Relaxed structures: Zr3TiO8

Films of Zr3TiO8 were cut with (010) or (100) faces. Each has the bulk's composition, and bare surfaces. Indices refer to the conventional cell of the ordered crystal (Cmmm). On the tetragonal axes of the simpler crystal in which Ti and Zr aren't told apart, (010) is of the type {110} and (100) is of the type {110}. The in-plane lattice was held at the bulk's, and all atoms relaxed.

Zr3TiO8 (Cmmm), relaxed in r2SCAN+D3(BJ)-ATM:
{"group": "Cmmm", "cell": {"a": 6.762, "b": 6.781, "c": 6.367}, "sites": [["O", "4g", 0.2056, 0.5, 0], ["O", "4h", 0.194, 0.5, 0.5], ["O", "8n", 0, 0.1897, 0.2363], ["Ti", "2a", 0, 0, 0], ["Zr", "2d", 0, 0, 0.5], ["Zr", "4l", 0, 0.5, 0.2449]]}

The (010) surface of Zr3TiO8 (Cmmm), 10.2 Å film, relaxed in HSE06:
36
Lattice="6.3524 0 0 0 6.7554 0 0 0 22.344" pbc="T T F"
O 1.47 3.378 6.542
O 4.882 3.378 6.542
O 0 1.289 7.607
O 3.176 1.257 7.601
Ti 0 3.378 7.553
O 0 5.467 7.607
O 3.176 5.499 7.601
Zr 3.176 3.378 7.67
Zr 1.56 0 7.898
Zr 4.793 0 7.898
O 1.571 3.378 9.106
O 4.781 3.378 9.106
O 1.513 0 9.877
O 4.839 0 9.877
Ti 0 0 11.172
Zr 3.176 0 11.172
O 0 1.922 11.172
O 3.176 2.028 11.172
Zr 1.572 3.378 11.172
Zr 4.781 3.378 11.172
O 3.176 4.728 11.172
O 0 4.833 11.172
O 1.513 0 12.467
O 4.839 0 12.467
O 1.571 3.378 13.238
O 4.781 3.378 13.238
Zr 1.56 0 14.446
Zr 4.793 0 14.446
O 0 1.289 14.737
O 3.176 1.257 14.743
Zr 3.176 3.378 14.674
O 0 5.467 14.737
O 3.176 5.499 14.743
Ti 0 3.378 14.791
O 1.47 3.378 15.802
O 4.882 3.378 15.802

The (010) surface of Zr3TiO8 (Cmmm), 10.2 Å film, relaxed in PBEsol:
36
Lattice="6.3413 0 0 0 6.7589 0 0 0 22.344" pbc="T T F"
O 1.474 3.379 6.534
O 4.867 3.379 6.534
O 0 1.293 7.6
O 3.171 1.261 7.588
Ti 0 3.379 7.559
O 0 5.466 7.6
O 3.171 5.498 7.588
Zr 3.171 3.379 7.667
Zr 1.558 0 7.899
Zr 4.783 0 7.899
O 1.56 3.379 9.106
O 4.781 3.379 9.106
O 1.513 0 9.876
O 4.829 0 9.876
Ti 0 0 11.172
Zr 3.171 0 11.172
O 0 1.924 11.172
O 3.171 2.028 11.172
Zr 1.569 3.379 11.172
Zr 4.773 3.379 11.172
O 3.171 4.73 11.172
O 0 4.834 11.172
O 1.513 0 12.468
O 4.829 0 12.468
O 1.56 3.379 13.238
O 4.781 3.379 13.238
Zr 1.558 0 14.445
Zr 4.783 0 14.445
O 0 1.293 14.744
Zr 3.171 3.379 14.677
O 0 5.466 14.744
O 3.171 1.261 14.756
Ti 0 3.379 14.785
O 3.171 5.498 14.756
O 1.474 3.379 15.81
O 4.867 3.379 15.81

The (010) surface of Zr3TiO8 (Cmmm), 10.2 Å film, relaxed in r2SCAN:
36
Lattice="6.3775 0 0 0 6.7735 0 0 0 22.344" pbc="T T F"
O 1.479 3.387 6.524
O 4.899 3.387 6.524
Ti 0 3.387 7.545
O 0 1.297 7.6
O 3.189 1.263 7.591
O 0 5.476 7.6
O 3.189 5.51 7.591
Zr 3.189 3.387 7.656
Zr 1.566 0 7.89
Zr 4.812 0 7.89
O 1.573 3.387 9.101
O 4.804 3.387 9.101
O 1.52 0 9.872
O 4.857 0 9.872
Ti 0 0 11.172
Zr 3.189 0 11.172
O 0 1.927 11.172
O 3.189 2.033 11.172
Zr 1.578 3.387 11.172
Zr 4.8 3.387 11.172
O 3.189 4.741 11.172
O 0 4.846 11.172
O 1.52 0 12.472
O 4.857 0 12.472
O 1.573 3.387 13.243
O 4.804 3.387 13.243
Zr 1.566 0 14.454
Zr 4.812 0 14.454
O 0 1.297 14.744
Zr 3.189 3.387 14.688
O 0 5.476 14.744
O 3.189 1.263 14.753
Ti 0 3.387 14.799
O 3.189 5.51 14.753
O 1.479 3.387 15.82
O 4.899 3.387 15.82

The (010) surface of Zr3TiO8 (Cmmm), 10.2 Å film, relaxed in r2SCAN+D3(BJ)-ATM:
36
Lattice="6.3677 0 0 0 6.7619 0 0 0 22.344" pbc="T T F"
O 1.477 3.381 6.527
O 4.89 3.381 6.527
O 0 1.296 7.604
O 3.184 1.262 7.596
Ti 0 3.381 7.551
O 0 5.465 7.604
O 3.184 5.5 7.596
Zr 3.184 3.381 7.66
Zr 1.564 0 7.894
Zr 4.804 0 7.894
O 1.568 3.381 9.103
O 4.8 3.381 9.103
O 1.518 0 9.874
O 4.85 0 9.874
Ti 0 0 11.172
Zr 3.184 0 11.172
O 0 1.924 11.172
O 3.184 2.03 11.172
Zr 1.575 3.381 11.172
Zr 4.793 3.381 11.172
O 3.184 4.732 11.172
O 0 4.838 11.172
O 1.518 0 12.47
O 4.85 0 12.47
O 1.568 3.381 13.241
O 4.8 3.381 13.241
Zr 1.564 0 14.45
Zr 4.804 0 14.45
O 0 1.296 14.74
O 3.184 1.262 14.748
Zr 3.184 3.381 14.684
O 0 5.465 14.74
O 3.184 5.5 14.748
Ti 0 3.381 14.793
O 1.477 3.381 15.817
O 4.89 3.381 15.817

The (100) surface of Zr3TiO8 (Cmmm), 10.1 Å film, relaxed in HSE06:
36
Lattice="6.3524 0 0 0 6.7744 0 0 0 22.5329" pbc="T T F"
O 0 0 6.599
O 3.176 0 6.613
Zr 1.568 0 7.753
Zr 4.784 0 7.753
O 1.489 2.172 7.764
O 4.863 2.172 7.764
O 1.489 4.603 7.764
O 4.863 4.603 7.764
Zr 3.176 3.387 7.944
Ti 0 3.387 8.065
O 3.176 0 9.226
O 0 0 9.338
O 0 3.387 9.886
O 3.176 3.387 9.919
Ti 0 0 11.266
Zr 3.176 0 11.266
O 1.516 1.34 11.266
O 4.836 1.34 11.266
Zr 1.578 3.387 11.266
Zr 4.774 3.387 11.266
O 1.516 5.434 11.266
O 4.836 5.434 11.266
O 0 3.387 12.647
O 3.176 3.387 12.614
O 0 0 13.195
O 3.176 0 13.307
Ti 0 3.387 14.467
Zr 3.176 3.387 14.588
Zr 1.568 0 14.78
Zr 4.784 0 14.78
O 1.489 2.172 14.768
O 4.863 2.172 14.768
O 1.489 4.603 14.768
O 4.863 4.603 14.768
O 0 0 15.934
O 3.176 0 15.919

The (100) surface of Zr3TiO8 (Cmmm), 10.1 Å film, relaxed in PBEsol:
36
Lattice="6.3413 0 0 0 6.7732 0 0 0 22.5329" pbc="T T F"
O 0 0 6.585
O 3.171 0 6.598
Zr 1.567 0 7.751
Zr 4.774 0 7.751
O 1.487 2.165 7.755
O 4.854 2.165 7.755
O 1.487 4.608 7.755
O 4.854 4.608 7.755
Zr 3.171 3.387 7.943
Ti 0 3.387 8.062
O 3.171 0 9.225
O 0 0 9.333
O 0 3.387 9.888
O 3.171 3.387 9.915
Ti 0 0 11.266
Zr 3.171 0 11.266
O 1.515 1.341 11.266
O 4.827 1.341 11.266
Zr 1.575 3.387 11.266
Zr 4.766 3.387 11.266
O 1.515 5.432 11.266
O 4.827 5.432 11.266
O 0 3.387 12.645
O 3.171 3.387 12.618
O 0 0 13.2
O 3.171 0 13.308
Ti 0 3.387 14.471
Zr 3.171 3.387 14.59
Zr 1.567 0 14.782
Zr 4.774 0 14.782
O 1.487 2.165 14.778
O 4.854 2.165 14.778
O 1.487 4.608 14.778
O 4.854 4.608 14.778
O 0 0 15.948
O 3.171 0 15.935

The (100) surface of Zr3TiO8 (Cmmm), 10.1 Å film, relaxed in r2SCAN:
36
Lattice="6.3775 0 0 0 6.7935 0 0 0 22.5329" pbc="T T F"
O 0 0 6.578
O 3.189 0 6.592
Zr 1.575 0 7.74
Zr 4.803 0 7.74
O 1.495 2.173 7.755
O 4.882 2.173 7.755
O 1.495 4.62 7.755
O 4.882 4.62 7.755
Zr 3.189 3.397 7.933
Ti 0 3.397 8.056
O 3.189 0 9.22
O 0 0 9.331
O 0 3.397 9.883
O 3.189 3.397 9.912
Ti 0 0 11.266
Zr 3.189 0 11.266
O 1.523 1.345 11.266
O 4.855 1.345 11.266
Zr 1.584 3.397 11.266
Zr 4.793 3.397 11.266
O 1.523 5.448 11.266
O 4.855 5.448 11.266
O 0 3.397 12.65
O 3.189 3.397 12.621
O 0 0 13.202
O 3.189 0 13.313
Ti 0 3.397 14.477
Zr 3.189 3.397 14.599
Zr 1.575 0 14.793
Zr 4.803 0 14.793
O 1.495 2.173 14.778
O 4.882 2.173 14.778
O 1.495 4.62 14.778
O 4.882 4.62 14.778
O 3.189 0 15.94
O 0 0 15.955

The (100) surface of Zr3TiO8 (Cmmm), 10.1 Å film, relaxed in r2SCAN+D3(BJ)-ATM:
36
Lattice="6.3677 0 0 0 6.7807 0 0 0 22.5329" pbc="T T F"
O 0 0 6.58
O 3.184 0 6.595
Zr 1.572 0 7.744
Zr 4.795 0 7.744
O 1.492 2.168 7.76
O 4.875 2.168 7.76
O 1.492 4.613 7.76
O 4.875 4.613 7.76
Zr 3.184 3.39 7.936
Ti 0 3.39 8.06
O 3.184 0 9.222
O 0 0 9.332
O 0 3.39 9.885
O 3.184 3.39 9.913
Ti 0 0 11.266
Zr 3.184 0 11.266
O 1.52 1.342 11.266
O 4.848 1.342 11.266
Zr 1.582 3.39 11.266
Zr 4.786 3.39 11.266
O 1.52 5.439 11.266
O 4.848 5.439 11.266
O 0 3.39 12.647
O 3.184 3.39 12.62
O 0 0 13.201
O 3.184 0 13.311
Ti 0 3.39 14.472
Zr 3.184 3.39 14.597
Zr 1.572 0 14.789
Zr 4.795 0 14.789
O 1.492 2.168 14.773
O 4.875 2.168 14.773
O 1.492 4.613 14.773
O 4.875 4.613 14.773
O 3.184 0 15.938
O 0 0 15.953
